Relaxed structures: CdZnSnO4

A uniaxial stress strained CdZnSnO4 along [100]. Positive strain is tensile. Indices refer to the conventional cell of the ordered crystal (Imma). The atoms and the rest of the lattice relaxed, so that the only stress is the imposed one.

CdZnSnO4 (Imma), -1.5% uniaxial strain along [100], relaxed in PBEsol (VASP):
{"group": "Imma", "cell": {"a": 6.078, "b": 6.427, "c": 9.133}, "sites": [["Cd", "4d", 0.25, 0.25, 0.75], ["O", "8h", 0, 0.0053, 0.2757], ["O", "8i", 0.2329, 0.25, 0.4953], ["Sn", "4b", 0, 0, 0.5], ["Zn", "4e", 0, 0.25, 0.145]]}

CdZnSnO4 (Imma), -3% uniaxial strain along [100], relaxed in PBEsol (VASP):
{"group": "Imma", "cell": {"a": 5.986, "b": 6.439, "c": 9.196}, "sites": [["Cd", "4d", 0.25, 0.25, 0.75], ["O", "8h", 0, 0.0071, 0.2773], ["O", "8i", 0.2352, 0.25, 0.4965], ["Sn", "4b", 0, 0, 0.5], ["Zn", "4e", 0, 0.25, 0.1461]]}

CdZnSnO4 (Imma), -4.5% uniaxial strain along [100], relaxed in PBEsol (VASP):
{"group": "Imma", "cell": {"a": 5.893, "b": 6.452, "c": 9.259}, "sites": [["Cd", "4d", 0.25, 0.25, 0.75], ["O", "8h", 0, 0.0089, 0.2789], ["O", "8i", 0.2374, 0.25, 0.4976], ["Sn", "4b", 0, 0, 0.5], ["Zn", "4e", 0, 0.25, 0.1473]]}

CdZnSnO4 (Imma), -4.5% uniaxial strain along [100], other dimensions held, relaxed in PBEsol (VASP):
{"group": "Imma", "cell": {"a": 5.893, "b": 6.414, "c": 9.069}, "sites": [["Cd", "4d", 0.25, 0.25, 0.75], ["O", "8h", 0, 0.0084, 0.2761], ["O", "8i", 0.2366, 0.25, 0.4968], ["Sn", "4b", 0, 0, 0.5], ["Zn", "4e", 0, 0.25, 0.1454]]}
